Relaxed structures: Sr3Al2Si2

The amount of Sn in Sr3Al2Si2 was varied, by putting it in place of one Si atom in cells of 63, 35 and 14 atoms. In each cell the atoms and the lattice relaxed.

Sr3Al2Si2 (Immm), relaxed in LDA (VASP):
{"group": "Immm", "cell": {"a": 4.144, "b": 4.699, "c": 18.91}, "sites": [["Al", "4i", 0, 0, 0.4329], ["Si", "4j", 0, 0.5, 0.1397], ["Sr", "2a", 0, 0, 0], ["Sr", "4j", 0, 0.5, 0.3141]]}

Sr3Al2Si2 (Immm), relaxed in r2SCAN+D3(BJ) (our DFT code):
{"group": "Immm", "cell": {"a": 4.186, "b": 4.819, "c": 19.075}, "sites": [["Al", "4j", 0, 0.5, 0.0668], ["Si", "4i", 0, 0, 0.3609], ["Sr", "2b", 0, 0.5, 0.5], ["Sr", "4i", 0, 0, 0.1852]]}

Sr3Al2Si2 (Immm), relaxed in HSE06 (our DFT code):
{"group": "Immm", "cell": {"a": 4.197, "b": 4.855, "c": 19.161}, "sites": [["Al", "4j", 0, 0.5, 0.0666], ["Si", "4i", 0, 0, 0.3612], ["Sr", "2b", 0, 0.5, 0.5], ["Sr", "4i", 0, 0, 0.1847]]}

Sn substituting for Si in Sr3Al2Si2 (Immm), 5.56% Sn, relaxed in r2SCAN (our DFT code):
{"group": "Imm2", "cell": {"a": 12.661, "b": 14.589, "c": 19.223}, "sites": [["Al", "2a", 0, 0, 0.7671], ["Al", "2a", 0, 0, 0.9007], ["Al", "4c", 0.1686, 0.5, 0.4011], ["Al", "4c", 0.1761, 0.5, 0.2688], ["Al", "4d", 0, 0.3324, 0.8998], ["Al", "4d", 0, 0.3339, 0.7665], ["Al", "8e", 0.1664, 0.1666, 0.2668], ["Al", "8e", 0.1665, 0.1668, 0.3999], ["Si", "2b", 0, 0.5, 0.4712], ["Si", "4c", 0.1638, 0, 0.6942], ["Si", "4c", 0.166, 0, 0.9736], ["Si", "4d", 0, 0.1665, 0.1948], ["Si", "4d", 0, 0.1668, 0.4721], ["Si", "8e", 0.1664, 0.3342, 0.6948], ["Si", "8e", 0.1671, 0.3327, 0.9716], ["Sn", "2b", 0, 0.5, 0.1904], ["Sr", "2a", 0, 0, 0.3334], ["Sr", "2b", 0, 0.5, 0.0142], ["Sr", "2b", 0, 0.5, 0.6483], ["Sr", "4c", 0.1663, 0, 0.1488], ["Sr", "4c", 0.1669, 0.5, 0.833], ["Sr", "4c", 0.1669, 0, 0.5179], ["Sr", "4d", 0, 0.1668, 0.6487], ["Sr", "4d", 0, 0.1669, 0.0186], ["Sr", "4d", 0, 0.3337, 0.3335], ["Sr", "8e", 0.1655, 0.1676, 0.8341], ["Sr", "8e", 0.1664, 0.3336, 0.518], ["Sr", "8e", 0.1707, 0.3306, 0.1478]]}

Sn substituting for Si in Sr3Al2Si2 (Immm), 5.56% Sn, relaxed in PBEsol (our DFT code):
{"group": "Imm2", "cell": {"a": 12.57, "b": 14.294, "c": 19.107}, "sites": [["Al", "2b", 0, 0.5, 0.1001], ["Al", "2b", 0, 0.5, 0.2343], ["Al", "4c", 0.1685, 0, 0.7347], ["Al", "4c", 0.1759, 0, 0.6017], ["Al", "4d", 0, 0.1661, 0.0996], ["Al", "4d", 0, 0.1677, 0.2334], ["Al", "8e", 0.1664, 0.3335, 0.5998], ["Al", "8e", 0.1664, 0.3331, 0.7336], ["Si", "2a", 0, 0, 0.8053], ["Si", "4c", 0.1638, 0.5, 0.0267], ["Si", "4c", 0.166, 0.5, 0.3074], ["Si", "4d", 0, 0.3331, 0.5274], ["Si", "4d", 0, 0.3333, 0.8062], ["Si", "8e", 0.1664, 0.1656, 0.0275], ["Si", "8e", 0.1671, 0.1674, 0.3056], ["Sn", "2a", 0, 0, 0.5231], ["Sr", "2a", 0, 0, 0.348], ["Sr", "2a", 0, 0, 0.9809], ["Sr", "2b", 0, 0.5, 0.6669], ["Sr", "4c", 0.1661, 0.5, 0.4814], ["Sr", "4c", 0.1669, 0.5, 0.8519], ["Sr", "4c", 0.1669, 0, 0.1664], ["Sr", "4d", 0, 0.1663, 0.6669], ["Sr", "4d", 0, 0.3331, 0.3525], ["Sr", "4d", 0, 0.3331, 0.9815], ["Sr", "8e", 0.1659, 0.3324, 0.1674], ["Sr", "8e", 0.1663, 0.1664, 0.8521], ["Sr", "8e", 0.1711, 0.1695, 0.4804]]}

Sn substituting for Si in Sr3Al2Si2 (Immm), 5.56% Sn, relaxed in r2SCAN+D3(BJ) (our DFT code):
{"group": "Imm2", "cell": {"a": 12.606, "b": 14.482, "c": 19.12}, "sites": [["Al", "2a", 0, 0, 0.7671], ["Al", "2a", 0, 0, 0.9008], ["Al", "4c", 0.1685, 0.5, 0.4011], ["Al", "4c", 0.1759, 0.5, 0.2687], ["Al", "4d", 0, 0.3323, 0.8998], ["Al", "4d", 0, 0.3339, 0.7665], ["Al", "8e", 0.1664, 0.1666, 0.2667], ["Al", "8e", 0.1665, 0.1668, 0.4], ["Si", "2b", 0, 0.5, 0.4715], ["Si", "4c", 0.1638, 0, 0.694], ["Si", "4c", 0.166, 0, 0.9737], ["Si", "4d", 0, 0.1666, 0.1946], ["Si", "4d", 0, 0.1668, 0.4723], ["Si", "8e", 0.1664, 0.3342, 0.6946], ["Si", "8e", 0.1671, 0.3327, 0.9718], ["Sn", "2b", 0, 0.5, 0.1902], ["Sr", "2a", 0, 0, 0.3334], ["Sr", "2b", 0, 0.5, 0.0143], ["Sr", "2b", 0, 0.5, 0.6479], ["Sr", "4c", 0.1662, 0, 0.1485], ["Sr", "4c", 0.1669, 0.5, 0.8331], ["Sr", "4c", 0.1669, 0, 0.5182], ["Sr", "4d", 0, 0.1668, 0.6484], ["Sr", "4d", 0, 0.1669, 0.0189], ["Sr", "4d", 0, 0.3337, 0.3336], ["Sr", "8e", 0.1656, 0.1676, 0.8341], ["Sr", "8e", 0.1664, 0.3336, 0.5183], ["Sr", "8e", 0.1708, 0.3307, 0.1475]]}

Sn substituting for Si in Sr3Al2Si2 (Immm), 5.56% Sn, relaxed in HSE06 (our DFT code):
{"group": "Imm2", "cell": {"a": 12.636, "b": 14.59, "c": 19.208}, "sites": [["Al", "2a", 0, 0, 0.7673], ["Al", "2a", 0, 0, 0.9005], ["Al", "4c", 0.1687, 0.5, 0.4009], ["Al", "4c", 0.1762, 0.5, 0.269], ["Al", "4d", 0, 0.3323, 0.8996], ["Al", "4d", 0, 0.3339, 0.7667], ["Al", "8e", 0.1664, 0.1666, 0.2669], ["Al", "8e", 0.1665, 0.1668, 0.3997], ["Si", "2b", 0, 0.5, 0.4711], ["Si", "4c", 0.1637, 0, 0.6942], ["Si", "4c", 0.1659, 0, 0.9735], ["Si", "4d", 0, 0.1665, 0.1949], ["Si", "4d", 0, 0.1668, 0.472], ["Si", "8e", 0.1664, 0.3342, 0.6949], ["Si", "8e", 0.1671, 0.3327, 0.9714], ["Sn", "2b", 0, 0.5, 0.1907], ["Sr", "2a", 0, 0, 0.3334], ["Sr", "2b", 0, 0.5, 0.014], ["Sr", "2b", 0, 0.5, 0.6485], ["Sr", "4c", 0.1662, 0, 0.149], ["Sr", "4c", 0.1669, 0.5, 0.833], ["Sr", "4c", 0.1669, 0, 0.5177], ["Sr", "4d", 0, 0.1668, 0.6489], ["Sr", "4d", 0, 0.1668, 0.0184], ["Sr", "4d", 0, 0.3337, 0.3336], ["Sr", "8e", 0.1656, 0.1677, 0.8342], ["Sr", "8e", 0.1664, 0.3336, 0.5178], ["Sr", "8e", 0.1707, 0.3305, 0.1479]]}

Sn substituting for Si in Sr3Al2Si2 (Immm), 10% Sn, relaxed in r2SCAN (our DFT code):
35
Lattice="8.4633 4.8655 0 4.235 -9.7368 0 -6.3491 2.4357 -9.6356" pbc="T T T"
Sr -2.115 -2.433 -9.609
Sr 2.12 -2.43 -9.627
Sr -6.336 2.422 -9.627
Sr -2.13 2.448 -9.627
Sr 2.112 2.429 -9.627
Al 0.002 -4.848 -8.351
Al -4.233 -0.019 -8.351
Al -0.001 4.868 -8.353
Al -0.019 -0.005 -8.33
Al 4.251 0.003 -8.33
Si 2.125 -4.856 -6.973
Si -2.123 -0.012 -6.951
Si 2.116 -0.001 -6.975
Si 6.355 0.01 -6.951
Si 2.107 4.855 -6.973
Sr 0.002 -7.302 -6.148
Sr 0.009 -2.442 -6.073
Sr 4.247 -2.434 -6.082
Sr -0.015 2.432 -6.082
Sr 4.223 2.441 -6.073
Sr 6.311 -4.907 -3.572
Sr 2.157 -4.831 -3.572
Sr 2.116 -0.001 -3.558
Sr 6.299 0.041 -3.569
Sr 6.397 4.823 -3.569
Sn 8.465 -2.436 -2.752
Si 4.274 -7.312 -2.676
Si -0.002 -2.437 -2.66
Si 4.193 -2.426 -2.676
Si 4.235 2.436 -2.66
Al 6.365 -7.304 -1.283
Al 2.102 -2.434 -1.283
Al 6.348 2.432 -1.281
Al 6.233 -2.433 -1.244
Al 10.697 -2.44 -1.244

Sn substituting for Si in Sr3Al2Si2 (Immm), 10% Sn, relaxed in PBEsol (our DFT code):
35
Lattice="8.3988 4.7678 0 4.2025 -9.5411 0 -6.3006 2.3866 -9.5832" pbc="T T T"
Sr -2.099 -2.384 -9.557
Sr 2.104 -2.38 -9.573
Sr -6.286 2.372 -9.573
Sr -2.115 2.4 -9.573
Sr 2.096 2.379 -9.573
Al 0 -4.749 -8.302
Al -4.199 -0.02 -8.302
Al -0.018 -0.004 -8.278
Al 4.218 0.003 -8.278
Al -0.001 4.77 -8.303
Si 2.107 -4.758 -6.924
Si -2.107 -0.013 -6.899
Si 2.1 -0.001 -6.923
Si 6.307 0.012 -6.899
Si 2.093 4.756 -6.924
Sr 0.002 -7.155 -6.104
Sr 0.01 -2.394 -6.026
Sr 4.215 -2.384 -6.037
Sr -0.015 2.383 -6.037
Sr 4.19 2.393 -6.026
Sr 6.257 -4.809 -3.566
Sr 2.145 -4.733 -3.566
Sr 2.1 -0.001 -3.551
Sr 6.245 0.043 -3.562
Sr 6.354 4.724 -3.562
Si 4.238 -7.167 -2.679
Si -0.001 -2.395 -2.657
Si 4.164 -2.375 -2.679
Sn 8.401 -2.387 -2.747
Si 4.201 2.394 -2.657
Al 6.313 -7.155 -1.281
Al 2.089 -2.387 -1.281
Al 6.299 2.383 -1.279
Al 6.187 -2.383 -1.242
Al 10.615 -2.391 -1.242

Sn substituting for Si in Sr3Al2Si2 (Immm), 10% Sn, relaxed in r2SCAN+D3(BJ) (our DFT code):
35
Lattice="8.4262 4.8291 0 4.2161 -9.6634 0 -6.3211 2.4172 -9.5842" pbc="T T T"
Sr -2.106 -2.415 -9.558
Sr 2.111 -2.411 -9.575
Sr -6.308 2.404 -9.575
Sr -2.121 2.43 -9.575
Sr 2.103 2.41 -9.575
Al 0.001 -4.811 -8.306
Al -4.214 -0.019 -8.306
Al -0.018 -0.004 -8.283
Al 4.232 0.003 -8.283
Al -0.001 4.831 -8.307
Si 2.115 -4.819 -6.933
Si -2.113 -0.012 -6.91
Si 2.107 -0.001 -6.932
Si 6.327 0.011 -6.91
Si 2.099 4.818 -6.933
Sr 0.002 -7.247 -6.111
Sr 0.01 -2.425 -6.033
Sr 4.228 -2.415 -6.043
Sr -0.015 2.414 -6.043
Sr 4.204 2.423 -6.033
Sr 6.28 -4.869 -3.561
Sr 2.149 -4.795 -3.561
Sr 6.268 0.04 -3.557
Sr 6.371 4.788 -3.557
Sr 2.107 -0.001 -3.546
Si 4.254 -7.257 -2.666
Si -0.002 -2.422 -2.65
Si 4.176 -2.407 -2.666
Sn 8.428 -2.418 -2.74
Si 4.215 2.421 -2.65
Al 6.336 -7.248 -1.277
Al 2.094 -2.417 -1.277
Al 6.32 2.414 -1.276
Al 6.207 -2.414 -1.238
Al 10.649 -2.421 -1.238

Sn substituting for Si in Sr3Al2Si2 (Immm), 10% Sn, relaxed in HSE06 (our DFT code):
35
Lattice="8.4471 4.8652 0 4.2279 -9.7382 0 -6.3375 2.4365 -9.6275" pbc="T T T"
Sr -2.111 -2.433 -9.601
Sr 2.117 -2.43 -9.618
Sr -6.325 2.422 -9.619
Sr -2.126 2.449 -9.619
Sr 2.108 2.429 -9.618
Al 0.002 -4.848 -8.347
Al -4.224 -0.018 -8.347
Al -0.02 -0.004 -8.326
Al 4.244 0.003 -8.326
Al -0.002 4.868 -8.349
Si 2.121 -4.856 -6.971
Si 2.112 -0.001 -6.974
Si 2.103 4.855 -6.971
Si -2.119 -0.012 -6.946
Si 6.344 0.01 -6.946
Sr 0.003 -7.303 -6.145
Sr 0.01 -2.443 -6.071
Sr 4.24 -2.434 -6.08
Sr -0.016 2.433 -6.08
Sr 4.214 2.441 -6.071
Sr 6.298 -4.91 -3.567
Sr 2.154 -4.83 -3.567
Sr 2.112 -0.001 -3.552
Sr 6.286 0.042 -3.564
Sr 6.386 4.821 -3.564
Si 4.268 -7.314 -2.673
Si -0.002 -2.437 -2.655
Si 4.185 -2.426 -2.673
Sn 8.45 -2.437 -2.744
Si 4.226 2.436 -2.655
Al 6.354 -7.305 -1.278
Al 2.099 -2.435 -1.278
Al 6.336 2.432 -1.277
Al 6.22 -2.434 -1.24
Al 10.679 -2.441 -1.24

Sn substituting for Si in Sr3Al2Si2 (Immm), 25% Sn, relaxed in r2SCAN (our DFT code):
14
Lattice="-4.2766 4.8882 0 4.2764 4.888 0 2.1382 2.444 -9.6948" pbc="T T T"
Sr 2.139 7.365 -9.664
Sr 2.137 12.187 -9.664
Al 0.027 4.869 -8.385
Al 4.25 4.907 -8.385
Si 2.138 4.888 -6.983
Si 2.138 9.776 -7.044
Sr 0 7.332 -6.188
Sr 4.276 7.332 -6.109
Sr -2.138 4.888 -3.611
Sr 2.138 4.888 -3.6
Si 0 2.444 -2.699
Sn 0 7.332 -2.736
Al 2.019 2.438 -1.246
Al 2.258 7.338 -1.246

Sn substituting for Si in Sr3Al2Si2 (Immm), 25% Sn, relaxed in PBEsol (our DFT code):
14
Lattice="-4.2443 4.7929 0 4.2437 4.7924 0 2.1219 2.3962 -9.6342" pbc="T T T"
Sr 2.122 7.224 -9.6
Sr 2.121 11.947 -9.6
Al 0.028 4.776 -8.328
Al 4.216 4.809 -8.328
Si 2.121 9.585 -6.989
Si 2.122 4.793 -6.926
Sr 0 7.189 -6.137
Sr 4.244 7.189 -6.061
Sr -2.122 4.793 -3.603
Sr 2.122 4.793 -3.59
Si 0 2.396 -2.707
Sn 0 7.189 -2.722
Al 1.999 2.392 -1.242
Al 2.244 7.193 -1.242

Sn substituting for Si in Sr3Al2Si2 (Immm), 25% Sn, relaxed in LDA (VASP):
14
Lattice="-4.2141 4.7354 0 4.2138 4.7351 0 2.1069 2.3675 -9.5539" pbc="T T T"
Sr 2.107 7.138 -9.518
Sr 2.107 11.803 -9.518
Al 0.028 4.715 -8.258
Al 4.186 4.755 -8.258
Si 2.107 4.735 -6.865
Si 2.107 9.47 -6.927
Sr 0 7.103 -6.082
Sr 4.214 7.103 -6.003
Sr -2.107 4.735 -3.582
Sr 2.107 4.735 -3.566
Si 0 2.368 -2.689
Sn 0 7.103 -2.705
Al 1.982 2.362 -1.23
Al 2.231 7.108 -1.23

Sn substituting for Si in Sr3Al2Si2 (Immm), 25% Sn, relaxed in r2SCAN+D3(BJ) (our DFT code):
14
Lattice="-4.2576 4.8512 0 4.2574 4.851 0 2.1287 2.4255 -9.6427" pbc="T T T"
Sr 2.13 7.309 -9.611
Sr 2.128 12.095 -9.611
Al 0.026 4.831 -8.338
Al 4.231 4.871 -8.338
Si 2.129 9.702 -7.002
Si 2.129 4.851 -6.941
Sr 0 7.277 -6.15
Sr 4.257 7.277 -6.069
Sr -2.129 4.851 -3.6
Sr 2.129 4.851 -3.587
Si 0 2.426 -2.691
Sn 0 7.277 -2.723
Al 2.01 2.418 -1.24
Al 2.248 7.284 -1.24

Sn substituting for Si in Sr3Al2Si2 (Immm), 25% Sn, relaxed in HSE06 (our DFT code):
14
Lattice="-4.2685 4.8877 0 4.2683 4.8876 0 2.1342 2.4438 -9.6903" pbc="T T T"
Sr 2.135 7.366 -9.659
Sr 2.133 12.185 -9.659
Al 0.029 4.868 -8.383
Al 4.24 4.908 -8.383
Si 2.134 4.888 -6.979
Si 2.134 9.775 -7.046
Sr 0 7.331 -6.187
Sr 4.268 7.331 -6.108
Sr -2.134 4.888 -3.609
Sr 2.134 4.888 -3.597
Si 0 2.444 -2.699
Sn 0 7.331 -2.728
Al 2.012 2.436 -1.243
Al 2.257 7.339 -1.243
